Hf2Co3Al (Cmmm)

Hf2Co3Al was modelled from Ti2Co3Al (Cmmm) by replacing Ti by Hf.

Method
We optimised the atoms and lattice with plane-wave r2SCAN in our DFT code, keeping the symmetry. For comparison we relaxed it with PBEsol (our DFT code) and the machine-learned potential PET-OMat-S.

Computing times, on virtual CPUs of a shared Intel Xeon server
Method | k-points | One run
r2SCAN (our DFT code) | 10×10×13 | 1.9 min on 6 CPUs
PBEsol (our DFT code) | 10×10×13 | 3.7 min on 2 CPUs
OFR2 (VASP) | 10×10×13 | not given
PET-OMat-S | n/a | 1.8 s on 1 CPU
PBEsol+DMFT (w2dynamics) | 12×8×8 | not given
One run is the wall time to compute the 6-atom cell from scratch, at fixed geometry with those k-points, plus any analysis of its bands, orbitals and charges, which differs between methods. DMFT's k-points and times are for primitive cells, which can have fewer atoms, and one run covers its bands and all the iterations of its loop.

r2SCAN tends to overstate a metal's moments. The spins were started parallel, and another order may lie lower.

Structure
The crystal is orthorhombic (Cmmm). Its primitive cell in JSON:
{"lattice_angstrom": [[2.1603, -6.4678, 0.0], [2.1603, 6.4678, 0.0], [0.0, 0.0, 3.107]], "species": ["Al", "Hf", "Hf", "Co", "Co", "Co"], "fractional": [[0.0, 0.0, 0.0], [0.6615, 0.3385, 0.0], [0.3385, 0.6615, 0.0], [0.5, 0.5, 0.5], [0.8356, 0.1644, 0.5], [0.1644, 0.8356, 0.5]]}

Properties
Property | Method and value
Formation energy (eV/atom) | r2SCAN gives −0.438, PBEsol gives −0.442, PET-OMat-S gives −0.453
Spin moment per atom (μB) | r2SCAN gives 0.34, PBEsol gives 0.27
Volume per atom (Å³) | r2SCAN gives 14.47, PBEsol gives 14.01, PET-OMat-S gives 14.49
Bulk modulus (GPa) | PBEsol gives 171, PET-OMat-S gives 151

It has no band gap in r2SCAN, and the states at the Fermi level are mainly Hf d and Co d. The hybrid HSE06 in our DFT code has no result, as its electronic state failed the program's own checks. The hybrid HISS in our DFT code has no result, as its electronic state failed the program's own checks. Dynamical mean-field theory (PBEsol+DMFT in w2dynamics; U = 7.3 eV and J = 0.88 eV on Co d) describes the paramagnet at 600 K. Such results depend on U and J. The paramagnet is a Fermi liquid. It has a mass enhancement of 1.7 and no large unscreened d moment.

Stability
At 0 K, r2SCAN finds no imaginary vibration at the zone centre.